Relaxed structures: Nb3Sn

In Nb3Sn, one Sn atom in 8 was replaced by Si or Zn. All runs used one cell of 32 atoms, in which the atoms and the lattice relaxed.

Si substituting for Sn in Nb3Sn (Pm-3n), 1 in 8, relaxed in r2SCAN (VASP):
{"group": "Im-3", "cell": {"a": 10.556}, "sites": [["Nb", "24g", 0, 0.2406, 0.1218], ["Nb", "24g", 0, 0.2511, 0.376], ["Si", "2a", 0, 0, 0], ["Sn", "6b", 0, 0, 0.5], ["Sn", "8c", 0.25, 0.25, 0.25]]}

Si substituting for Sn in Nb3Sn (Pm-3n), 1 in 8, relaxed in PBEsol (VASP):
{"group": "Im-3", "cell": {"a": 10.466}, "sites": [["Nb", "24g", 0, 0.241, 0.122], ["Nb", "24g", 0, 0.2509, 0.3763], ["Si", "2a", 0, 0, 0], ["Sn", "6b", 0, 0, 0.5], ["Sn", "8c", 0.25, 0.25, 0.25]]}

Zn substituting for Sn in Nb3Sn (Pm-3n), 1 in 8, relaxed in r2SCAN (VASP):
{"group": "Im-3", "cell": {"a": 10.568}, "sites": [["Nb", "24g", 0, 0.245, 0.1225], ["Nb", "24g", 0, 0.2503, 0.3742], ["Sn", "6b", 0, 0, 0.5], ["Sn", "8c", 0.25, 0.25, 0.25], ["Zn", "2a", 0, 0, 0]]}

Zn substituting for Sn in Nb3Sn (Pm-3n), 1 in 8, relaxed in PBEsol (VASP):
{"group": "Im-3", "cell": {"a": 10.475}, "sites": [["Nb", "24g", 0, 0.2448, 0.1228], ["Nb", "24g", 0, 0.2503, 0.3746], ["Sn", "6b", 0, 0, 0.5], ["Sn", "8c", 0.25, 0.25, 0.25], ["Zn", "2a", 0, 0, 0]]}
